Relaxed structures: Zr3WTiC5

The amount of Hf in Zr3WTiC5 was varied, by putting it in place of one Zr atom (site 3 of 3) in cells of 30 and 20 atoms. In each cell the atoms and the lattice relaxed.

Hf substituting for Zr (site 3 of 3) in Zr3WTiC5 (R3m), 11.1% Hf, relaxed in r2SCAN:
30
Lattice="0 -5.5824 0.0007 -4.8327 -2.7912 0.0003 0 1.8624 -13.151" pbc="T T T"
C -3.224 -3.719 -13.029
C 0 -3.722 -13.022
C -1.609 -0.928 -13.029
Ti -3.225 -5.582 -11.802
Ti -1.608 -2.791 -11.803
Ti 0 0.005 -11.812
C -1.613 -4.649 -10.577
C -3.22 -1.858 -10.577
C 0 -1.861 -10.578
Zr -3.224 -3.718 -9.217
Zr 0 -3.722 -9.211
Zr -1.609 -0.927 -9.217
C -3.221 -5.58 -7.782
C -1.611 -2.789 -7.782
C 0 0.001 -7.836
W -1.545 -4.695 -6.608
W -3.288 -1.904 -6.609
W 0 -1.776 -6.608
C 0 -3.75 -5.399
C -3.247 -3.708 -5.397
C -1.586 -0.917 -5.398
Zr -3.222 -5.583 -4.02
Zr -1.611 -2.792 -4.02
Hf 0 -0.001 -3.949
C -1.6 -4.658 -2.652
C -3.233 -1.867 -2.653
C 0 -1.849 -2.654
Zr -3.219 -3.723 -1.245
Zr 0 -3.718 -1.246
Zr -1.614 -0.932 -1.245

Hf substituting for Zr (site 3 of 3) in Zr3WTiC5 (R3m), 11.1% Hf, relaxed in PBE:
30
Lattice="0 -5.5851 0 -4.8365 -2.7925 0 0 1.8617 -13.1644" pbc="T T T"
C -3.226 -3.722 -13.04
C 0 -3.725 -13.035
C -1.611 -0.93 -13.04
Ti -3.227 -5.586 -11.817
Ti -1.61 -2.794 -11.817
Ti 0 0.002 -11.824
C -1.613 -4.654 -10.591
C -3.223 -1.861 -10.591
C 0 -1.863 -10.591
Zr -3.227 -3.722 -9.23
Zr 0 -3.726 -9.225
Zr -1.61 -0.929 -9.23
C -3.224 -5.584 -7.797
C -1.613 -2.792 -7.797
C 0 -0.001 -7.838
W -1.569 -4.684 -6.615
W -3.267 -1.891 -6.615
W 0 -1.802 -6.616
C -3.241 -3.714 -5.404
C 0 -3.743 -5.407
C -1.595 -0.921 -5.404
Zr -3.225 -5.585 -4.014
Zr -1.612 -2.793 -4.014
Hf 0 0 -3.967
C -1.604 -4.659 -2.651
C -3.233 -1.867 -2.651
C 0 -1.852 -2.652
Zr -3.222 -3.725 -1.246
Zr 0 -3.721 -1.247
Zr -1.614 -0.932 -1.246

Hf substituting for Zr (site 3 of 3) in Zr3WTiC5 (R3m), 16.7% Hf, relaxed in r2SCAN:
20
Lattice="1.609 2.7869 0 1.609 -2.7869 0 0 -1.8579 -26.3093" pbc="T T T"
C 1.609 0.929 -26.203
Ti 1.609 -0.929 -24.98
C 1.609 -2.787 -23.75
Zr 1.609 0.929 -22.387
C 1.609 -0.929 -20.97
W 1.609 -2.787 -19.773
C 1.609 0.929 -18.572
Zr 1.609 -0.929 -17.156
C 1.609 -2.787 -15.795
Zr 1.609 0.929 -14.39
C 1.609 -0.929 -13.017
Ti 1.609 -2.787 -11.797
C 1.609 0.929 -10.564
Zr 1.609 -0.929 -9.203
C 1.609 -2.787 -7.784
W 1.609 0.929 -6.593
C 1.609 -0.929 -5.375
Hf 1.609 -2.787 -3.998
C 1.609 0.929 -2.677
Zr 1.609 -0.929 -1.263

Hf substituting for Zr (site 3 of 3) in Zr3WTiC5 (R3m), 16.7% Hf, relaxed in PBE:
20
Lattice="1.6106 2.7897 0 1.6106 -2.7897 0 0 -1.8598 -26.3357" pbc="T T T"
C 1.611 0.93 -26.224
Ti 1.611 -0.93 -25.003
C 1.611 -2.79 -23.774
Zr 1.611 0.93 -22.41
C 1.611 -0.93 -20.992
W 1.611 -2.79 -19.793
C 1.611 0.93 -18.587
Zr 1.611 -0.93 -17.17
C 1.611 -2.79 -15.809
Zr 1.611 0.93 -14.406
C 1.611 -0.93 -13.031
Ti 1.611 -2.79 -11.812
C 1.611 0.93 -10.581
Zr 1.611 -0.93 -9.218
C 1.611 -2.79 -7.799
W 1.611 0.93 -6.604
C 1.611 -0.93 -5.383
Hf 1.611 -2.79 -3.998
C 1.611 0.93 -2.672
Zr 1.611 -0.93 -1.26
